Relaxed structures: TiNbO4

A uniaxial stress strained TiNbO4 along [001]. Positive strain is tensile. The atoms and the rest of the lattice relaxed, so that the only stress is the imposed one.

TiNbO4 (I-4m2), +1.5% uniaxial strain along [001], spin-polarized, relaxed in PBEsol (VASP):
{"group": "I-4m2", "cell": {"a": 3.886, "c": 9.716}, "sites": [["Nb", "2a", 0, 0, 0], ["O", "4e", 0, 0, 0.2077], ["O", "4f", 0, 0.5, 0.5418], ["Ti", "2d", 0, 0.5, 0.75]]}

TiNbO4 (I-4m2), +3% uniaxial strain along [001], spin-polarized, relaxed in PBEsol (VASP):
{"group": "I-4m2", "cell": {"a": 3.869, "c": 9.859}, "sites": [["Nb", "2a", 0, 0, 0], ["O", "4e", 0, 0, 0.2055], ["O", "4f", 0, 0.5, 0.5437], ["Ti", "2d", 0, 0.5, 0.75]]}

TiNbO4 (I-4m2), +4.5% uniaxial strain along [001], spin-polarized, relaxed in PBEsol (VASP):
{"group": "I-4m2", "cell": {"a": 3.852, "c": 10.003}, "sites": [["Nb", "2a", 0, 0, 0], ["O", "4e", 0, 0, 0.2034], ["O", "4f", 0, 0.5, 0.5454], ["Ti", "2d", 0, 0.5, 0.75]]}

TiNbO4 (I-4m2), +4.5% uniaxial strain along [001], other dimensions held, spin-polarized, relaxed in PBEsol (VASP):
{"group": "I-4m2", "cell": {"a": 3.902, "c": 10.003}, "sites": [["Nb", "2a", 0, 0, 0], ["O", "4e", 0, 0, 0.203], ["O", "4f", 0, 0.5, 0.5447], ["Ti", "2d", 0, 0.5, 0.75]]}
